Relaxed structures: CsNi2F6

One point defect at a time was put into CsNi2F6: F vacancy; Cs vacancy. The perfect cell has 36 atoms. Its lattice was held, and the atoms relaxed.

CsNi2F6 (I41/amd), spin-polarized, relaxed in r2SCAN:
{"group": "I4_1/amd", "origin": 2, "cell": {"a": 7.152, "c": 10.114}, "sites": [["Cs", "4a", 0, 0.25, 0.875], ["F", "8e", 0, 0.25, 0.1818], ["F", "16g", 0.1931, 0.0569, 0.375], ["Ni", "8d", 0, 0, 0.5]]}

CsNi2F6 (started in I41/amd), spin-polarized, relaxed in PBEsol:
{"group": "Fd-3m", "origin": 2, "cell": {"a": 10.072}, "sites": [["Cs", "8b", 0.125, 0.125, 0.625], ["F", "48f", 0.0699, 0.375, 0.375], ["Ni", "16c", 0, 0, 0]]}

A neutral F vacancy in CsNi2F6 (I41/amd), 36-atom cell, spin-polarized, relaxed in r2SCAN:
{"group": "Pmm2", "cell": {"a": 7.152, "b": 7.152, "c": 10.114}, "sites": [["Cs", "1a", 0, 0, 0.6376], ["Cs", "1b", 0, 0.5, 0.8619], ["Cs", "1c", 0.5, 0, 0.3814], ["Cs", "1d", 0.5, 0.5, 0.1214], ["F", "1a", 0, 0, 0.3422], ["F", "1a", 0, 0, 0.933], ["F", "1b", 0, 0.5, 0.5659], ["F", "1c", 0.5, 0, 0.0716], ["F", "1c", 0.5, 0, 0.6827], ["F", "1d", 0.5, 0.5, 0.4305], ["F", "1d", 0.5, 0.5, 0.8167], ["F", "4i", 0.1881, 0.2015, 0.1244], ["F", "4i", 0.1955, 0.3129, 0.3686], ["F", "4i", 0.3063, 0.3056, 0.6241], ["F", "4i", 0.3064, 0.1966, 0.875], ["Ni", "2e", 0.2505, 0, 0.0003], ["Ni", "2f", 0.251, 0.5, 0.4991], ["Ni", "2g", 0, 0.2355, 0.254], ["Ni", "2h", 0.5, 0.2501, 0.7497]]}

A neutral F vacancy in CsNi2F6 (I41/amd), 36-atom cell, spin-polarized, relaxed in PBEsol:
{"group": "Pmm2", "cell": {"a": 7.122, "b": 7.122, "c": 10.072}, "sites": [["Cs", "1a", 0, 0, 0.639], ["Cs", "1b", 0, 0.5, 0.8608], ["Cs", "1c", 0.5, 0, 0.3823], ["Cs", "1d", 0.5, 0.5, 0.1222], ["F", "1a", 0, 0, 0.3447], ["F", "1a", 0, 0, 0.9309], ["F", "1b", 0, 0.5, 0.5674], ["F", "1c", 0.5, 0, 0.0733], ["F", "1c", 0.5, 0, 0.6809], ["F", "1d", 0.5, 0.5, 0.4289], ["F", "1d", 0.5, 0.5, 0.8187], ["F", "4i", 0.1884, 0.2022, 0.1242], ["F", "4i", 0.1981, 0.3111, 0.3679], ["F", "4i", 0.3045, 0.3042, 0.6239], ["F", "4i", 0.3047, 0.1978, 0.8751], ["Ni", "2e", 0.2506, 0, 0.0003], ["Ni", "2f", 0.2508, 0.5, 0.4989], ["Ni", "2g", 0, 0.2347, 0.254], ["Ni", "2h", 0.5, 0.2502, 0.7497]]}

A neutral Cs vacancy in CsNi2F6 (I41/amd), 36-atom cell, spin-polarized, relaxed in r2SCAN:
35
Lattice="0 7.152 0 7.152 0 0 0 0 -10.1145" pbc="T T T"
Ni 7.138 0.003 -10.107
Ni 7.138 3.578 -10.108
F 7.139 1.792 -9.474
F 1.34 4.013 -8.842
F 5.785 4.015 -8.84
F 1.339 6.72 -8.841
F 5.786 6.722 -8.839
F 3.561 5.367 -8.208
Ni 1.774 5.366 -7.574
Ni 5.35 5.368 -7.574
F 7.14 5.365 -6.902
Cs 7.139 1.791 -6.501
F 2.171 4.021 -6.282
F 4.955 4.022 -6.283
F 2.171 6.71 -6.282
F 4.957 6.711 -6.281
F 3.561 1.79 -5.699
Ni 3.563 0.004 -5.051
Ni 3.563 3.578 -5.051
F 3.564 5.368 -4.364
F 2.189 0.419 -3.783
F 4.934 0.421 -3.784
F 2.192 3.164 -3.782
F 4.936 3.164 -3.784
Cs 7.139 5.366 -3.783
F 7.139 1.791 -3.202
Ni 1.776 1.79 -2.516
Ni 5.35 1.791 -2.516
F 3.563 1.792 -1.868
F 1.329 0.398 -1.285
F 5.794 0.398 -1.284
F 1.33 3.182 -1.286
F 5.793 3.184 -1.284
Cs 3.561 5.368 -1.065
F 7.137 5.367 -0.664

A neutral Cs vacancy in CsNi2F6 (I41/amd), 36-atom cell, spin-polarized, relaxed in PBEsol:
35
Lattice="0 7.1222 0 7.1222 0 0 0 0 -10.0723" pbc="T T T"
Ni 7.109 0.003 -10.065
Ni 7.109 3.564 -10.065
F 7.11 1.783 -9.416
F 1.348 3.983 -8.804
F 5.748 3.983 -8.803
F 1.348 6.705 -8.804
F 5.748 6.706 -8.803
F 3.548 5.344 -8.192
Ni 1.767 5.344 -7.542
Ni 5.329 5.345 -7.542
F 7.109 5.344 -6.858
Cs 7.109 1.784 -6.494
F 2.151 3.993 -6.255
F 4.946 3.994 -6.254
F 2.15 6.696 -6.255
F 4.945 6.696 -6.255
F 3.548 1.784 -5.696
Ni 3.548 0.006 -5.03
Ni 3.548 3.562 -5.03
F 3.548 5.345 -4.335
F 2.171 0.408 -3.768
F 4.923 0.408 -3.768
F 2.171 3.16 -3.767
F 4.923 3.16 -3.767
Cs 7.108 5.345 -3.767
F 7.108 1.784 -3.2
Ni 1.769 1.784 -2.505
Ni 5.325 1.784 -2.505
F 3.547 1.783 -1.839
F 1.338 0.385 -1.281
F 5.757 0.386 -1.28
F 1.338 3.181 -1.28
F 5.757 3.18 -1.279
Cs 3.548 5.344 -1.041
F 7.108 5.344 -0.676
